Relaxed structures: Cu2ZnGeS4

In Cu2ZnGeS4, one Zn atom in 4 was replaced by Ni or Se. All runs used one cell of 32 atoms, in which the atoms and the lattice relaxed.

Ni substituting for Zn in Cu2ZnGeS4 (I-42m), 1 in 4, spin-polarized, relaxed in r2SCAN:
{"group": "I-4m2", "cell": {"a": 7.461, "c": 21.077}, "sites": [["Cu", "16j", 0.2444, 0.2496, 0.8766], ["Ge", "4e", 0, 0, 0.2509], ["Ge", "4f", 0, 0.5, 0.5009], ["Ni", "2a", 0, 0, 0], ["S", "8i", 0, 0.2413, 0.1864], ["S", "8i", 0, 0.2439, 0.6853], ["S", "8i", 0, 0.249, 0.94], ["S", "8i", 0, 0.2581, 0.4362], ["Zn", "2b", 0, 0, 0.5], ["Zn", "2c", 0, 0.5, 0.25], ["Zn", "2d", 0, 0.5, 0.75]]}

Ni substituting for Zn in Cu2ZnGeS4 (I-42m), 1 in 4, spin-polarized, relaxed in PBEsol:
{"group": "I-4m2", "cell": {"a": 7.415, "c": 20.895}, "sites": [["Cu", "16j", 0.2442, 0.2491, 0.8768], ["Ge", "4e", 0, 0, 0.2512], ["Ge", "4f", 0, 0.5, 0.5017], ["Ni", "2a", 0, 0, 0], ["S", "8i", 0, 0.2429, 0.9397], ["S", "8i", 0, 0.2432, 0.1856], ["S", "8i", 0, 0.2464, 0.684], ["S", "8i", 0, 0.2567, 0.4356], ["Zn", "2b", 0, 0, 0.5], ["Zn", "2c", 0, 0.5, 0.25], ["Zn", "2d", 0, 0.5, 0.75]]}

Ni substituting for Zn in Cu2ZnGeS4 (I-42m), 1 in 4, spin-polarized, relaxed in r2SCAN+rVV10:
{"group": "I-4m2", "cell": {"a": 7.433, "c": 20.985}, "sites": [["Cu", "16j", 0.2444, 0.2496, 0.8766], ["Ge", "4e", 0, 0, 0.2509], ["Ge", "4f", 0, 0.5, 0.5009], ["Ni", "2a", 0, 0, 0], ["S", "8i", 0, 0.2417, 0.1863], ["S", "8i", 0, 0.2442, 0.6852], ["S", "8i", 0, 0.2484, 0.94], ["S", "8i", 0, 0.2578, 0.4361], ["Zn", "2b", 0, 0, 0.5], ["Zn", "2c", 0, 0.5, 0.25], ["Zn", "2d", 0, 0.5, 0.75]]}

Se substituting for Zn in Cu2ZnGeS4 (I-42m), 1 in 4, relaxed in r2SCAN:
32
Lattice="-5.3399 -5.4029 0.0427 -5.3356 5.3983 0.0503 0.0881 -5.4081 -10.5393" pbc="T T T"
Zn -5.238 -5.419 -10.49
Se -0.331 -5.026 -10.168
S -6.668 -6.763 -9.169
S -3.847 -4.008 -9.216
S -9.25 -3.881 -9.047
S -6.887 -1.71 -8.853
Cu -7.996 -5.387 -7.871
Cu -5.336 -8.007 -7.771
Cu -2.662 -5.391 -7.839
Cu -5.21 -2.822 -7.835
S -1.222 -4.113 -6.601
S -3.972 -1.345 -6.613
S -4.023 -6.675 -6.501
S -6.589 -4.14 -6.53
Zn -2.613 -2.738 -5.253
Ge -5.245 -0.042 -5.258
Ge -5.332 -5.429 -5.17
Zn -7.957 -2.721 -5.197
S -4.005 -4.105 -3.898
S -6.553 -1.304 -3.916
S -1.273 -1.333 -3.887
S -3.99 1.274 -3.907
Cu -5.248 -2.67 -2.633
Cu -7.934 -0.021 -2.616
Cu -2.588 0.028 -2.583
Cu -5.321 2.625 -2.62
S -9.201 -1.481 -1.461
S -6.69 -3.869 -1.326
S -3.901 -1.375 -1.295
S -6.691 1.365 -1.306
Ge -8.079 -2.604 -0.004
Ge -7.976 2.645 0.045

Se substituting for Zn in Cu2ZnGeS4 (I-42m), 1 in 4, relaxed in PBEsol:
32
Lattice="-5.3216 -5.3528 0.0265 -5.3164 5.3476 0.0517 0.0736 -5.3747 -10.4664" pbc="T T T"
Se -0.368 -5.016 -10.057
S -6.64 -6.723 -9.104
S -3.874 -3.99 -9.137
S -9.19 -3.863 -8.944
S -6.858 -1.64 -8.817
Cu -7.945 -5.366 -7.822
Cu -2.677 -5.332 -7.774
Cu -5.223 -2.775 -7.797
Cu -5.313 -7.952 -7.738
S -1.231 -4.075 -6.577
S -3.949 -1.355 -6.588
S -4.007 -6.632 -6.485
S -6.579 -4.089 -6.523
Zn -7.935 -2.706 -5.173
Zn -2.605 -2.721 -5.221
Ge -5.232 -0.056 -5.221
Ge -5.315 -5.377 -5.15
S -3.983 -4.064 -3.86
S -6.552 -1.319 -3.872
S -3.976 1.268 -3.863
S -1.28 -1.338 -3.849
Cu -5.248 -2.669 -2.614
Cu -7.909 -0.033 -2.607
Cu -2.604 -0.002 -2.583
Cu -5.281 2.614 -2.603
S -6.696 -3.873 -1.364
S -9.207 -1.422 -1.44
S -3.91 -1.373 -1.315
S -6.645 1.336 -1.338
Ge -8.048 -2.591 -0.024
Zn -5.306 -0.019 0.038
Ge -7.945 2.602 0.027

Se substituting for Zn in Cu2ZnGeS4 (I-42m), 1 in 4, relaxed in r2SCAN+rVV10:
32
Lattice="-5.3154 -5.3765 0.0459 -5.3152 5.376 0.047 0.0902 -5.3774 -10.4915" pbc="T T T"
Zn -5.212 -5.388 -10.442
Se -0.357 -5.009 -10.122
S -3.827 -3.982 -9.177
S -6.63 -6.724 -9.122
S -9.221 -3.871 -9.01
S -6.868 -1.71 -8.797
Cu -7.961 -5.357 -7.839
Cu -2.648 -5.355 -7.802
Cu -5.181 -2.808 -7.798
Cu -5.302 -7.968 -7.736
S -1.213 -4.087 -6.573
S -3.949 -1.336 -6.586
S -3.999 -6.639 -6.47
S -6.561 -4.117 -6.503
Zn -7.921 -2.704 -5.177
Zn -2.6 -2.723 -5.23
Ge -5.221 -0.036 -5.236
Ge -5.309 -5.402 -5.143
S -3.982 -4.081 -3.878
S -6.525 -1.296 -3.898
S -1.271 -1.328 -3.864
S -3.97 1.277 -3.887
Cu -5.219 -2.65 -2.622
Cu -7.898 -0.017 -2.609
Cu -2.576 0.035 -2.571
Cu -5.293 2.622 -2.608
S -9.176 -1.444 -1.439
S -6.66 -3.839 -1.33
S -3.88 -1.363 -1.29
S -6.656 1.36 -1.306
Ge -8.044 -2.582 -0.005
Ge -7.946 2.627 0.041

Se substituting for Zn in Cu2ZnGeS4 (I-42m), 1 in 4, relaxed in HSE06:
32
Lattice="-5.3593 -5.4424 0.0503 -5.3558 5.4387 0.0554 0.1007 -5.4456 -10.6351" pbc="T T T"
Zn -5.249 -5.441 -10.578
Se -0.285 -5.058 -10.279
S -6.703 -6.801 -9.258
S -3.823 -4.017 -9.32
S -9.328 -3.894 -9.198
S -6.944 -1.788 -8.92
Cu -8.04 -5.42 -7.932
Cu -2.642 -5.434 -7.933
Cu -5.2 -2.852 -7.898
Cu -5.37 -8.054 -7.826
S -6.597 -4.182 -6.562
S -1.211 -4.156 -6.633
S -4.001 -1.331 -6.639
S -4.038 -6.71 -6.543
Zn -2.62 -2.753 -5.295
Ge -5.263 -0.036 -5.292
Ge -5.346 -5.471 -5.219
Zn -7.98 -2.737 -5.243
S -4.027 -4.152 -3.954
S -6.559 -1.301 -3.965
S -4.004 1.269 -3.961
S -1.254 -1.327 -3.943
Cu -5.237 -2.677 -2.666
Cu -7.967 -0.028 -2.626
Cu -2.581 0.024 -2.601
Cu -5.343 2.632 -2.638
S -9.21 -1.53 -1.45
S -3.9 -1.381 -1.282
S -6.746 1.394 -1.283
S -6.681 -3.877 -1.249
Ge -8.101 -2.617 0.025
Ge -8.014 2.679 0.046
